Relaxed structures from a DFT study of Cl on N's site in Si2ON2 (Cmc21)

They can include metastable forms and reference structures, such as a clean host or a free molecule. Learned potentials proposed many of the starting structures, and made any amorphous part.

A periodic cell (ClN31O16Si32, charge -1, atomic moments summing to 0.5 μB), relaxed in r2SCAN:
80
Lattice="8.8846 -5.5009 0 -8.8846 -5.5009 0 0 -5.5009 -9.712" pbc="T T T"
Si -2.88 -12.963 -9.664
Si -1.57 -10.208 -9.672
Si 1.578 -10.148 -9.687
Si -2.807 -7.428 -9.678
Si 2.825 -7.371 -9.665
O 4.515 -12.533 -9.478
O -4.455 -12.62 -9.448
O -0.003 -9.875 -9.424
N 2.601 -14.411 -9.05
N 2.002 -11.654 -8.956
N -2.468 -14.472 -8.916
N -1.941 -11.72 -8.917
N 7.021 -11.699 -8.918
N -6.938 -11.593 -8.857
N -2.488 -8.954 -8.927
N 2.459 -8.883 -8.925
Si 1.648 -11.768 -7.279
Si -6.035 -9.082 -7.347
Si -2.875 -9.107 -7.255
Si 2.874 -8.984 -7.26
Cl 0.368 -14.679 -7.183
Si -1.536 -11.834 -7.247
Si 6.042 -9.108 -7.242
Si -1.543 -6.36 -7.228
Si 1.614 -6.101 -7.065
O 0.056 -11.936 -7.001
O -4.448 -9.407 -7.026
O 4.45 -9.307 -7.047
O 0.03 -6.641 -6.966
N 2.614 -13.004 -6.574
N -2.401 -13.114 -6.485
N -1.976 -10.349 -6.486
N 2.017 -10.268 -6.507
N -2.473 -7.616 -6.489
N 2.549 -7.485 -6.477
N 6.813 -10.415 -6.436
Si -6.027 -7.477 -4.884
Si 1.505 -4.844 -4.923
Si -1.543 -10.197 -4.832
Si 1.615 -10.176 -4.847
Si -2.883 -7.482 -4.822
Si 6.075 -7.46 -4.823
Si 2.929 -7.434 -4.808
Si -1.613 -4.758 -4.79
O 0.033 -9.85 -4.61
O -4.456 -7.207 -4.555
O 4.51 -7.123 -4.574
O -0.043 -4.552 -4.445
N -6.478 -8.99 -4.169
N -1.894 -11.714 -4.08
N 1.96 -11.708 -4.119
N -2.476 -8.978 -4.064
N 2.554 -8.957 -4.078
N 6.42 -8.964 -4.053
N -2.009 -6.246 -4.027
N 2.022 -6.23 -4.013
Si 2.798 -3.588 -2.467
Si -2.917 -9.118 -2.41
Si 2.926 -9.075 -2.406
Si -1.575 -6.392 -2.378
Si -7.284 -6.319 -2.44
Si 1.577 -6.343 -2.386
Si 7.324 -6.341 -2.405
Si -2.817 -3.604 -2.383
O 0.022 -12.082 -2.17
O -4.504 -9.398 -2.246
O 0.005 -6.714 -2.158
O 4.495 -9.382 -2.14
N 2.047 -10.348 -1.685
N -6.421 -7.578 -1.654
N 2.544 -7.558 -1.664
N 1.909 -4.813 -1.65
N -2.061 -10.385 -1.643
N -2.504 -7.629 -1.622
N 6.475 -7.615 -1.629
N -1.934 -4.874 -1.629
O 0.017 -9.825 -0.083
Si 2.943 -7.385 -0.008
Si 7.33 -4.691 -0.011
Si -7.273 -4.641 -0.03

A periodic cell (ClN31O16Si32, charge -3, atomic moments summing to 0.5 μB), relaxed in r2SCAN:
80
Lattice="8.8846 -5.5009 0 -8.8846 -5.5009 0 0 -5.5009 -9.712" pbc="T T T"
Si -2.889 -12.977 -9.664
Si 2.912 -12.978 -9.675
Si -1.56 -10.221 -9.67
Si 1.602 -10.201 -9.661
Si -2.821 -7.443 -9.68
Si 2.802 -7.413 -9.684
O -4.463 -12.647 -9.453
O 4.495 -12.594 -9.485
O 0.011 -9.917 -9.427
N 2.581 -14.49 -9.018
N -7.048 -11.722 -8.998
N -2.469 -14.483 -8.921
N -1.946 -11.732 -8.914
N 1.995 -11.71 -8.934
N 6.974 -11.694 -8.927
N -2.463 -8.96 -8.929
N 2.492 -8.938 -8.927
Si -2.895 -9.119 -7.257
Si 2.88 -8.982 -7.251
Cl 0.228 -14.619 -7.206
Si -1.529 -11.841 -7.243
Si 1.671 -11.822 -7.248
Si -6.124 -9.343 -7.245
Si 6.056 -9.134 -7.238
Si -1.526 -6.388 -7.241
O -4.435 -9.436 -7.052
O 4.463 -9.329 -7.052
O 0.024 -6.729 -7.086
Si 1.624 -5.999 -7.079
O 0.058 -11.894 -6.986
N 2.589 -13.068 -6.563
N -2.408 -13.122 -6.493
N -1.977 -10.357 -6.487
N 2.035 -10.285 -6.504
N -2.479 -7.629 -6.493
N 2.562 -7.48 -6.495
N -2.085 -4.952 -6.42
Si 1.509 -4.832 -4.999
Si -6.044 -7.528 -4.885
Si -1.539 -10.208 -4.839
Si 1.63 -10.19 -4.849
Si -2.893 -7.489 -4.833
Si 6.069 -7.473 -4.831
Si 2.909 -7.414 -4.828
Si -1.579 -4.767 -4.786
O 0.037 -9.867 -4.613
O -4.461 -7.224 -4.553
O 4.51 -7.143 -4.576
O -0.044 -4.536 -4.363
N -1.893 -11.727 -4.085
N 1.972 -11.717 -4.121
N -6.502 -8.971 -4.082
N -2.471 -8.988 -4.066
N 2.549 -8.952 -4.086
N 6.416 -8.975 -4.059
N -2.008 -6.261 -4.026
N 2.064 -6.213 -3.985
Si -2.91 -9.132 -2.412
Si 2.911 -9.083 -2.413
Si -1.561 -6.401 -2.383
Si 7.337 -6.356 -2.41
Si -7.262 -6.347 -2.443
Si 1.605 -6.349 -2.383
Si -2.82 -3.616 -2.392
Si 2.805 -3.608 -2.449
O 0.031 -12.115 -2.19
O -4.487 -9.426 -2.219
O 4.491 -9.388 -2.157
O 0.016 -6.71 -2.153
N -2.052 -10.399 -1.654
N 2.047 -10.364 -1.712
N -6.39 -7.603 -1.666
N -2.492 -7.641 -1.622
N 2.527 -7.591 -1.637
N 6.474 -7.626 -1.635
N -1.939 -4.885 -1.626
N 1.936 -4.841 -1.616
O 0.016 -9.844 -0.136
Si -7.27 -4.707 -0.034
Si 7.338 -4.702 -0.013

A periodic cell (ClN31O16Si32, charge +1, atomic moments summing to 0.5 μB), relaxed in r2SCAN:
80
Lattice="8.8846 -5.5009 0 -8.8846 -5.5009 0 0 -5.5009 -9.712" pbc="T T T"
Si -2.814 -12.92 -9.7
Si 7.356 -10.178 -9.689
Si -2.831 -7.431 -9.692
O -4.388 -12.563 -9.466
O 0.058 -9.852 -9.517
O 0.046 -15.358 -9.428
O 4.469 -12.634 -9.444
N 2.58 -14.468 -9.033
N 1.973 -11.713 -9.005
N 2.607 -8.98 -9.005
N 1.873 -6.316 -9.036
N -2.453 -14.431 -8.942
N -1.878 -11.686 -8.948
N 6.949 -11.679 -8.921
N -2.435 -8.937 -8.936
Si 1.137 -7.274 -7.728
Si -5.785 -8.891 -7.431
Si -1.509 -11.851 -7.276
Si 1.613 -11.836 -7.328
Si 2.948 -9.151 -7.305
Si -2.782 -9.109 -7.269
Si 6.059 -9.061 -7.271
Si -1.649 -6.313 -7.234
O 0.064 -12.226 -7.039
O -4.372 -9.504 -7.035
O 4.502 -9.436 -7.02
O -0.087 -6.605 -6.888
Cl -7.276 -10.176 -6.682
N 2.658 -13.003 -6.579
N 1.968 -10.349 -6.562
N 2.434 -7.658 -6.599
N -2.466 -13.061 -6.517
N -1.862 -10.336 -6.517
N 6.945 -10.301 -6.482
N -2.552 -7.581 -6.508
Si 1.601 -10.201 -4.883
Si -5.961 -7.422 -4.865
Si 2.818 -7.44 -4.939
Si 5.975 -7.408 -4.857
Si -1.535 -10.202 -4.834
Si -2.845 -7.451 -4.819
Si -1.635 -4.66 -4.803
O 4.389 -7.061 -4.721
O 0.037 -9.892 -4.599
Si 1.467 -4.643 -4.599
O -4.41 -7.14 -4.531
O -0.077 -4.28 -4.434
N -1.961 -11.697 -4.08
N 1.967 -11.714 -4.132
N -2.44 -8.951 -4.083
N -6.343 -8.946 -4.112
N 2.516 -8.949 -4.134
N 6.311 -8.922 -4.086
N -1.939 -6.191 -4.082
N 1.896 -6.209 -4.126
Si 2.881 -9.114 -2.459
Si -7.285 -6.365 -2.451
Si -2.801 -9.105 -2.41
Si 1.582 -6.368 -2.434
Si 7.342 -6.357 -2.418
Si -1.56 -6.335 -2.411
Si -2.88 -3.583 -2.402
Si 2.958 -3.602 -2.436
O 0.032 -12.22 -2.214
O -4.374 -9.46 -2.187
O 0.015 -6.656 -2.16
O 4.441 -9.427 -2.149
N 1.955 -10.354 -1.692
N -1.876 -10.341 -1.652
N -6.306 -7.592 -1.724
N -2.46 -7.589 -1.659
N 2.53 -7.59 -1.722
N -1.937 -4.824 -1.665
N 1.99 -4.841 -1.724
N 6.406 -7.58 -1.649
Si 2.908 -7.433 -0.071
Si 2.956 -1.942 -0.057
Si -7.291 -4.751 -0.009
Si -1.523 -4.678 -0.003
Si 1.621 -4.694 -0.046

A periodic cell (ClN63O32Si64, charge +2), relaxed in r2SCAN:
160
Lattice="-8.8846 0 9.712 8.8846 0 9.712 -8.8846 11.0019 0" pbc="T T T"
N -6.644 7.826 0.904
Si -7.454 9.343 1.926
Si -2.828 1.921 2.432
O -8.943 9.541 2.449
Si -5.94 7.389 2.503
O -4.39 7.044 2.562
Cl 1.505 0.882 3.06
N -1.847 0.666 3.181
N -2.458 3.426 3.193
N -6.932 6.208 3.207
N -6.379 8.922 3.182
Si -1.628 0.831 4.89
Si -6.002 3.639 4.852
Si -2.873 3.599 4.856
Si -1.574 6.342 4.87
Si -7.325 6.382 4.875
Si -11.776 9.083 4.868
Si -6.038 9.145 4.856
O -4.433 3.98 5.091
O -8.896 6.714 5.088
O -4.459 9.46 5.053
Si 1.468 0.943 5.177
O -0.09 1.238 5.322
N -6.377 2.126 5.598
N -2.579 2.066 5.601
N -1.921 4.82 5.615
N -6.942 4.875 5.604
N -6.406 7.642 5.614
N -2.535 7.577 5.598
N -10.819 10.309 5.612
N -6.954 10.388 5.639
N 2.508 2.17 5.652
Si -2.891 1.937 7.29
Si -6.014 1.979 7.267
Si 2.911 2.01 7.341
Si -10.44 4.687 7.285
Si -7.315 4.733 7.27
Si -1.566 4.691 7.29
Si 1.583 4.754 7.31
Si -11.746 7.427 7.287
Si -2.883 7.441 7.277
Si -6.016 7.479 7.284
Si -10.454 10.189 7.29
Si -7.307 10.216 7.337
Si -1.561 10.182 7.283
O -8.87 4.37 7.539
O -4.455 7.133 7.528
O -4.46 1.626 7.567
O 4.463 1.633 7.554
O 0.018 4.41 7.556
O -8.877 9.894 7.555
N -6.959 0.747 8.024
N -1.959 0.694 8.038
N 1.938 0.762 8.036
N -2.484 3.44 8.041
N -6.361 3.505 8.003
N -10.817 6.192 8.039
N -6.95 6.243 8.027
N -1.966 6.198 8.038
N -11.363 8.937 8.037
N -2.499 8.948 8.032
N -6.368 8.988 8.048
N 2.535 3.528 8.062
N 1.937 6.283 8.076
Si -14.814 9.185 9.613
Si 7.315 0.845 9.709
Si -7.317 0.893 9.691
Si -1.568 0.852 9.706
Si 1.57 0.91 9.723
Si -11.726 3.601 9.721
Si -2.856 3.593 9.711
Si -5.996 3.684 9.652
Si 2.904 3.669 9.737
Si -10.423 6.331 9.705
Si -7.299 6.4 9.699
Si -1.63 6.351 9.713
Si 1.496 6.412 9.731
Si -11.681 9.077 9.712
Si -6.014 9.145 9.723
Si -2.894 9.101 9.697
O -8.878 1.168 9.995
O -0.006 1.224 9.951
O -4.427 3.943 9.97
O 4.478 3.962 9.986
O -8.866 6.694 9.957
O -0.062 6.717 9.978
O -13.273 9.351 9.974
O -4.447 9.472 9.957
N -6.358 2.156 10.416
N -15.803 10.358 10.383
N -2.514 2.077 10.472
N 6.404 2.085 10.47
N 2.508 2.152 10.47
N -10.778 4.826 10.473
N -1.94 4.833 10.468
N -6.916 4.892 10.455
N 1.992 4.945 10.488
N -11.325 7.578 10.465
N -6.385 7.637 10.467
N -2.553 7.588 10.468
N -10.8 10.339 10.467
N -1.967 10.341 10.45
N -6.942 10.394 10.46
Si -5.84 2.216 12.015
Si 2.908 1.965 12.14
Si -10.419 4.669 12.147
Si -1.568 4.696 12.14
Si -7.306 4.775 12.124
Si -11.686 7.422 12.127
Si -2.91 7.426 12.145
Si -6.027 7.489 12.141
Si -1.612 10.13 12.108
Si -10.438 10.183 12.143
Si -7.303 10.236 12.137
Si -2.824 1.933 12.15
Si 1.584 4.705 12.152
O -4.433 1.591 12.413
O 4.479 1.601 12.391
O -8.841 4.33 12.393
O 0.011 4.38 12.372
O -4.475 7.091 12.406
O -8.867 9.877 12.395
N -1.937 0.685 12.904
N 1.947 0.746 12.885
N -2.493 3.447 12.898
N 2.536 3.481 12.887
N -6.28 3.588 12.886
N -10.79 6.181 12.902
N -1.952 6.202 12.891
N -6.997 6.276 12.89
N -11.378 8.939 12.887
N -2.553 8.943 12.9
N -6.359 9.006 12.887
Si -1.562 0.839 14.578
Si 1.575 0.889 14.556
Si -2.839 3.594 14.581
Si -5.977 3.684 14.595
Si -1.578 6.349 14.565
Si -7.334 6.402 14.571
Si -11.762 9.098 14.56
Si -6.011 9.142 14.563
O 0.002 1.193 14.815
O -4.445 9.453 14.85
O -4.407 3.939 14.855
O -8.899 6.703 14.859
N -2.498 2.077 15.325
N -1.908 4.831 15.32
N -6.927 4.901 15.341
N -6.387 7.627 15.312
N -2.523 7.571 15.322
N -10.819 10.325 15.322
N -6.942 10.38 15.31
Si -2.843 1.943 17.003
Si -5.994 7.471 16.97
Si -7.316 10.234 16.973
O -4.44 7.113 17.26
O -8.869 9.855 17.252
N -1.916 0.697 17.746
N -6.327 9.001 17.699
N -2.479 3.449 17.758

A periodic cell (ClN63O32Si64), relaxed in r2SCAN:
160
Lattice="-8.8846 0 9.712 8.8846 0 9.712 -8.8846 11.0019 0" pbc="T T T"
N -6.396 7.548 0.775
Si -2.869 1.935 2.416
Si -1.614 4.694 2.419
Si -6.024 7.418 2.446
Si -7.425 10.176 2.614
O -4.437 7.164 2.672
O -8.993 9.734 2.681
N -1.94 0.698 3.164
N -2.548 3.457 3.171
N -6.844 6.124 3.203
N -6.493 8.856 3.257
Si 1.496 0.642 4.735
Si -1.601 0.829 4.841
Si -1.557 6.332 4.84
Si -6.025 3.522 4.859
Si -2.893 3.591 4.85
Si -7.305 6.265 4.851
Si -6.033 8.978 4.901
O -0.024 1.119 5.093
O -4.466 3.899 5.123
O -8.872 6.633 5.084
O -4.456 9.31 5.13
N 2.489 1.916 5.526
N -6.367 1.998 5.605
N -2.513 2.078 5.591
N -6.995 4.741 5.595
N -1.953 4.83 5.588
N -6.371 7.469 5.641
N -2.454 7.583 5.609
N -6.962 10.216 5.632
N -10.876 10.33 5.598
Si 2.86 1.822 7.217
Si -6.016 1.865 7.284
Si -2.862 1.942 7.268
Si -7.355 4.626 7.266
Si 1.596 4.614 7.268
Si -1.552 4.689 7.254
Si -6.004 7.35 7.305
Si -2.858 7.427 7.275
Si -11.768 7.452 7.286
Si -7.329 10.1 7.295
Si -10.477 10.179 7.265
Si -1.595 10.196 7.275
O -4.431 1.604 7.542
O 4.446 1.558 7.481
O 0.013 4.338 7.496
O -8.929 4.351 7.533
O -4.421 7.065 7.538
O -8.914 9.813 7.525
N 1.97 0.599 8.032
N -1.921 0.701 8.007
N 2.494 3.341 7.996
N -6.444 3.374 7.999
N -2.474 3.454 7.999
N -6.931 6.109 8.05
N 1.971 6.123 8.033
N -10.833 6.224 8.05
N -1.91 6.199 8.023
N -11.43 8.97 8.035
N -2.525 8.953 8.021
N -6.925 0.626 8.073
N -6.411 8.854 8.054
Si -5.999 3.58 9.631
Si -1.525 0.838 9.668
Si 1.615 0.762 9.701
Si 7.335 0.849 9.711
Si 2.884 3.51 9.67
Si -11.753 3.585 9.705
Si -2.84 3.628 9.667
Si -7.322 6.274 9.715
Si 1.601 6.29 9.706
Si -10.469 6.359 9.719
Si -1.555 6.351 9.699
Si -6.018 9.013 9.718
Si -11.796 9.116 9.708
Si -2.876 9.092 9.696
Si -7.294 0.801 9.756
O -4.431 3.96 9.77
Si -14.958 9.085 9.777
O 0.049 1.087 9.934
O 4.441 3.857 9.938
O 0.027 6.62 9.941
O -8.86 1.19 9.977
O -8.885 6.632 9.969
O -13.373 9.421 9.972
O -4.453 9.368 9.956
N -6.277 2.043 10.409
N -2.333 2.149 10.411
N 2.016 4.784 10.434
N -1.966 10.345 10.45
N -10.86 10.361 10.449
N 2.524 2.011 10.454
N 6.415 2.091 10.465
N -6.958 4.75 10.459
N -10.865 4.849 10.461
N -1.96 4.866 10.481
N -6.38 7.5 10.47
N -11.381 7.614 10.465
N -2.476 7.595 10.458
N -6.936 10.255 10.472
N -15.887 10.324 10.594
Si -5.631 2.112 11.974
Si 2.885 1.865 12.129
Si -2.604 2.132 12.094
O -4.147 2.654 12.083
Si -7.354 4.583 12.126
Si 1.684 4.653 12.109
Si -1.46 4.771 12.135
Si -6.021 7.351 12.142
Si -2.884 7.438 12.125
Si -11.753 7.466 12.136
Si -7.323 10.122 12.138
Si -10.483 10.217 12.12
Si -1.644 10.173 12.13
O 0.107 4.461 12.27
O 4.459 1.551 12.362
O -8.933 4.342 12.371
O -4.442 7.049 12.37
O -8.913 9.872 12.366
Cl -4.983 0.266 12.666
N 1.968 0.621 12.894
N -1.957 0.741 12.872
N -6.529 3.254 12.887
N 2.519 3.37 12.89
N -6.908 6.076 12.894
N -10.831 6.215 12.882
N -1.907 6.248 12.893
N -6.437 8.852 12.904
N -11.395 8.978 12.895
N -2.612 8.966 12.876
N -2.101 3.476 13.016
Si -6.029 3.454 14.535
Si 1.573 0.775 14.562
Si -1.576 0.858 14.559
Si -2.813 3.603 14.56
Si -7.284 6.248 14.567
Si -1.575 6.365 14.576
Si -6.056 9.024 14.576
Si -11.757 9.082 14.573
Si -2.922 9.093 14.561
O -4.437 3.815 14.652
O 0.006 1.136 14.79
O -8.856 6.594 14.79
O -4.494 9.389 14.832
N -2.473 2.098 15.333
N -6.914 4.729 15.306
N -6.388 7.511 15.337
N -2.5 7.604 15.325
N -6.979 10.266 15.333
N -10.864 10.355 15.314
N -2.007 4.888 15.36
Si -2.872 1.935 16.991
Si -1.611 4.708 17.01
Si -6.027 7.401 17.019
Si -7.338 10.138 17.013
O -4.448 7.11 17.249
O -8.917 9.844 17.239
N -1.923 0.71 17.749
N -2.528 3.451 17.745
N -6.444 8.897 17.801

A periodic cell (ClN63O32Si64, charge -2), relaxed in r2SCAN:
160
Lattice="-8.8846 0 9.712 8.8846 0 9.712 -8.8846 11.0019 0" pbc="T T T"
N -6.409 7.585 0.786
Si -2.843 1.892 2.427
Cl 0.256 1.926 2.405
Si -1.562 4.69 2.441
Si -6.04 7.426 2.453
O -9.055 9.516 2.555
Si -7.526 10.142 2.649
O -4.462 7.099 2.67
N -2.076 0.574 3.222
N -2.458 3.411 3.179
N -6.946 6.167 3.207
N -6.419 8.891 3.22
Si 1.637 0.742 4.396
Si -1.508 0.774 4.838
Si -2.825 3.547 4.853
Si -5.995 3.575 4.88
Si -7.302 6.328 4.881
Si -1.579 6.324 4.852
Si -5.996 9.075 4.863
O 0.071 1 5.043
O -4.408 3.856 5.098
O -8.88 6.647 5.122
O -4.408 9.357 5.082
N 2.43 2.113 5.547
N -6.385 2.079 5.649
N -2.408 2.054 5.61
N -6.916 4.818 5.641
N -1.934 4.814 5.611
N -6.378 7.564 5.63
N -2.493 7.561 5.616
N -10.835 10.289 5.62
N -6.804 10.38 5.575
Si 2.798 1.949 7.19
Si -7.281 10.237 7.198
Si -5.979 1.929 7.327
Si -2.813 1.918 7.271
Si -7.291 4.674 7.318
Si -1.561 4.677 7.283
Si 1.585 4.705 7.285
Si -11.764 7.427 7.294
Si -6.023 7.446 7.299
Si -2.876 7.417 7.282
Si -10.428 10.16 7.278
Si -1.59 10.182 7.27
O -4.391 1.634 7.494
O 4.38 1.645 7.486
O 0.011 4.386 7.53
O -4.448 7.107 7.543
O -8.849 9.845 7.468
O -8.875 4.369 7.552
N -1.916 0.669 8.044
N 1.918 0.718 8.026
N -2.458 3.425 8.044
N 2.482 3.452 8.034
N -10.85 6.173 8.045
N -1.954 6.178 8.042
N -2.488 8.919 8.027
N -6.394 8.969 8.023
N -6.826 0.666 8.106
N -6.364 3.442 8.079
N -6.943 6.2 8.057
N 1.946 6.204 8.066
N -11.365 8.93 8.055
O -8.891 1.105 9.571
Si -1.571 0.826 9.718
Si 7.299 0.818 9.657
Si 1.573 0.85 9.695
Si -11.742 3.563 9.714
Si -2.863 3.583 9.712
Si 2.873 3.587 9.695
Si -10.471 6.328 9.717
Si -7.322 6.346 9.727
Si -1.575 6.33 9.713
Si 1.576 6.344 9.734
Si -11.782 9.085 9.719
Si -6.035 9.104 9.692
Si -2.88 9.076 9.694
Si -7.293 0.855 9.791
Si -5.995 3.578 9.772
Si -14.96 9.144 9.817
O 4.451 3.901 9.947
O -4.418 3.97 9.945
O -8.902 6.679 9.947
O -4.454 9.388 9.934
O -0.001 1.153 9.982
O -0.004 6.65 9.957
O -13.352 9.421 9.981
N -1.993 10.334 10.446
N -6.296 2.068 10.51
N -2.495 2.073 10.466
N 2.484 2.092 10.47
N 6.393 2.051 10.456
N -10.814 4.809 10.472
N -6.944 4.848 10.486
N -1.925 4.819 10.471
N 1.961 4.83 10.481
N -11.413 7.564 10.465
N -6.418 7.612 10.474
N -2.507 7.567 10.463
N -10.826 10.314 10.468
N -6.925 10.355 10.471
N -15.876 10.369 10.633
Si -2.876 1.932 12.145
Si 2.872 1.943 12.14
Si -1.563 4.674 12.146
Si -11.78 7.424 12.14
Si -2.895 7.399 12.135
Si -6.013 7.468 12.144
Si -1.666 10.108 12.125
Si -10.441 10.174 12.137
Si -7.29 10.204 12.146
Si 1.583 4.672 12.153
Si -7.28 4.757 12.175
Si -6.064 1.96 12.311
O -4.461 7.032 12.334
O -4.424 1.644 12.425
O 4.445 1.642 12.356
O 0.009 4.341 12.382
O -8.862 9.851 12.377
O -8.87 4.627 12.472
N -1.92 0.686 12.882
N 1.945 0.71 12.912
N -2.482 3.441 12.902
N 2.506 3.44 12.918
N -6.255 3.617 12.893
N -10.898 6.178 12.91
N -1.935 6.186 12.899
N -6.947 6.285 12.92
N -11.361 8.926 12.886
N -2.638 8.91 12.896
N -6.335 8.988 12.91
Si -1.573 0.835 14.56
Si 1.572 0.853 14.592
Si -6.008 3.615 14.584
Si -2.877 3.585 14.571
Si -1.568 6.326 14.577
Si -7.317 6.378 14.586
Si -11.73 9.065 14.558
Si -6.026 9.114 14.604
Si -2.903 9.075 14.582
O -0.004 1.183 14.816
O -8.9 6.681 14.814
O -4.422 3.949 14.88
O -4.46 9.412 14.904
N -2.515 2.064 15.309
N -1.917 4.808 15.325
N -6.922 4.884 15.339
N -2.517 7.554 15.329
N -10.805 10.311 15.299
N -6.421 7.624 15.372
N -6.955 10.349 15.354
Si -2.932 1.922 16.974
Si -1.567 4.664 17.001
Si -6.038 7.472 17.047
Si -7.306 10.216 17.046
O -8.894 9.917 17.242
O -4.457 7.145 17.262
N -2.068 0.651 17.722
N -2.498 3.42 17.746
N -6.433 8.958 17.831

A periodic cell (ClN63O32Si64, charge -1, atomic moments summing to 0.5 μB), relaxed in r2SCAN:
160
Lattice="-8.8846 0 9.712 8.8846 0 9.712 -8.8846 11.0019 0" pbc="T T T"
N -6.412 7.602 0.782
Si -2.85 1.901 2.434
Si -1.556 4.685 2.436
Si -6.038 7.456 2.45
Cl 0.404 1.84 2.53
Si -7.365 10.277 2.65
O -4.465 7.116 2.68
O -8.931 9.751 2.678
N -2.057 0.603 3.235
N -2.448 3.411 3.185
N -6.95 6.191 3.186
N -6.379 8.947 3.228
Si 1.545 0.666 4.663
Si -1.58 0.766 4.878
Si -5.996 3.578 4.858
Si -2.837 3.558 4.855
Si -7.306 6.326 4.862
Si -1.57 6.318 4.852
Si -5.976 9.054 4.888
O -4.415 3.883 5.088
O -8.88 6.653 5.123
O -4.402 9.374 5.121
O -0.003 0.952 5.184
N 2.432 2.025 5.489
N -6.366 2.07 5.616
N -2.452 2.058 5.619
N -6.936 4.813 5.606
N -1.931 4.81 5.613
N -6.354 7.539 5.624
N -2.482 7.557 5.62
N -10.874 10.278 5.643
N -6.857 10.293 5.652
Si 2.808 1.902 7.184
Si -5.976 1.931 7.292
Si -2.825 1.919 7.287
Si -7.308 4.678 7.279
Si -1.551 4.671 7.282
Si 1.593 4.684 7.267
Si -11.766 7.414 7.295
Si -6.002 7.421 7.297
Si -2.858 7.412 7.289
Si -10.451 10.146 7.296
Si -7.306 10.17 7.282
Si -1.58 10.174 7.276
O 4.39 1.602 7.441
O -4.4 1.627 7.514
O -8.881 4.354 7.534
O 0.021 4.365 7.517
O -4.43 7.09 7.548
O -8.877 9.808 7.52
N -1.924 0.663 8.046
N 1.914 0.689 8.026
N -2.451 3.423 8.045
N 2.493 3.418 7.998
N -6.354 3.459 8.016
N -10.85 6.162 8.045
N -6.947 6.192 8.037
N -1.933 6.172 8.044
N 1.955 6.187 8.048
N -6.374 8.932 8.05
N -2.478 8.917 8.039
N -6.847 0.671 8.059
N -11.384 8.916 8.06
O -8.875 1.146 9.638
Si -1.569 0.819 9.718
Si 1.574 0.838 9.7
Si 7.318 0.818 9.67
Si -7.278 0.868 9.729
Si -11.736 3.556 9.713
Si -5.975 3.625 9.687
Si -2.847 3.587 9.71
Si 2.878 3.572 9.675
Si -10.467 6.324 9.715
Si -1.556 6.324 9.714
Si 1.587 6.342 9.72
Si -7.32 6.351 9.708
Si -11.778 9.074 9.725
Si -6 9.089 9.713
Si -2.849 9.077 9.712
Si -14.942 9.146 9.8
O 4.455 3.881 9.931
O -4.405 3.991 9.918
O -8.897 6.679 9.942
O 0.001 1.143 9.979
O 0.012 6.653 9.956
O -13.344 9.424 9.984
O -4.424 9.398 9.959
N -6.272 2.103 10.391
N -2.493 2.07 10.462
N 2.49 2.082 10.456
N 6.415 2.05 10.471
N -10.811 4.804 10.469
N -6.936 4.846 10.452
N -1.91 4.814 10.472
N 1.973 4.826 10.459
N -11.409 7.556 10.471
N -6.39 7.59 10.471
N -2.482 7.564 10.467
N -10.827 10.309 10.469
N -6.919 10.337 10.464
N -1.928 10.322 10.466
N -15.822 10.416 10.621
Si -2.855 1.923 12.139
Si 2.873 1.941 12.128
Si -6.007 1.987 12.115
Si -7.269 4.74 12.138
Si -1.55 4.667 12.146
Si 1.592 4.681 12.134
Si -11.777 7.42 12.146
Si -2.861 7.405 12.139
Si -5.995 7.453 12.14
Si -10.443 10.166 12.138
Si -7.293 10.192 12.137
Si -1.598 10.144 12.152
O -4.42 1.619 12.386
O 4.445 1.636 12.354
O 0.022 4.338 12.38
O -8.855 4.57 12.433
O -4.433 7.073 12.359
O -8.865 9.847 12.376
N -6.241 3.566 12.841
N -1.918 0.679 12.886
N 1.952 0.7 12.894
N -2.479 3.432 12.899
N 2.513 3.445 12.896
N -10.882 6.174 12.908
N -6.915 6.245 12.907
N -1.925 6.175 12.901
N -11.366 8.925 12.894
N -2.536 8.907 12.902
N -6.352 8.965 12.897
Si -6.007 3.567 14.535
Si -1.554 0.823 14.561
Si 1.586 0.84 14.573
Si -2.867 3.564 14.57
Si -7.304 6.343 14.571
Si -1.567 6.317 14.578
Si -11.724 9.063 14.569
Si -6.028 9.088 14.583
Si -2.894 9.052 14.578
O 0.013 1.171 14.809
O -8.884 6.651 14.801
O -4.458 9.385 14.848
O -4.434 3.866 14.869
N -2.49 2.052 15.311
N -6.921 4.827 15.308
N -1.931 4.801 15.324
N -2.515 7.541 15.331
N -10.794 10.306 15.306
N -6.945 10.332 15.332
N -6.415 7.596 15.358
Si -2.914 1.907 16.972
Si -1.575 4.654 16.999
Si -6.033 7.46 17.034
Si -7.303 10.202 17.017
O -8.885 9.909 17.246
O -4.458 7.13 17.258
N -2.044 0.647 17.737
N -2.498 3.404 17.746
N -6.423 8.957 17.818
